Crystal record: TiTaCo2 (Pmm2)

The starting structure is that of Ti (P6_3/mmc), with 1/2 of the Ti replaced by Co and 1/4 of the Ti replaced by Ta in one ordered arrangement.

VASP relaxed the cell in PBE, with PBE PAW potentials (Ti_sv, Co, Ta_pv), a 500 eV cutoff, Gaussian smearing of 0.1 eV. A copy was also relaxed with the machine-learned potential SevenNet-0.

Computing times, on virtual CPUs of a shared server
Method | k-points | One run
PBE (VASP) | 13×8×8 | not given
TPSS (Quantum ESPRESSO) | 13×8×8 | 15 min on 8 CPUs
SevenNet-0 | n/a | under 1 s on 1 CPU
One run is the wall time to compute the 4-atom cell from scratch, at fixed geometry with those k-points, plus any analysis of its bands, orbitals and charges, which differs between methods.

A machine-learned potential finds that this structure, once disturbed, distorts and gains at least 41 meV per atom. The density of states is a broadened average over interpolated bands, and can be 20% or more from the value at the Fermi level itself. The properties listed below are for a state with no moment on Co. The Fermi velocity is from interpolated bands, which at times puts it 10 to 20% too low.

Property | Method and value
Formation energy (eV/atom) | PBE gives −0.261, SevenNet-0 gives −0.287
Volume per atom (Å³) | PBE gives 13.74, SevenNet-0 gives 13.85
Density of states at E_F (states/eV per atom) | PBE gives 0.99
Mean Fermi velocity (10⁵ m/s) | PBE gives 2.6

It has no band gap in PBE.

At 0 K, SevenNet-0 finds it unstable against strain.

The crystal is orthorhombic (Pmm2). Its primitive cell in extended XYZ format, in Å:
4
Lattice="2.8121 0 0 0 4.2418 0 0 0 4.6084" pbc="T T T"
Ti 0 2.121 1.198
Co 1.406 2.121 3.768
Co 1.406 0 0.943
Ta 0 0 3.307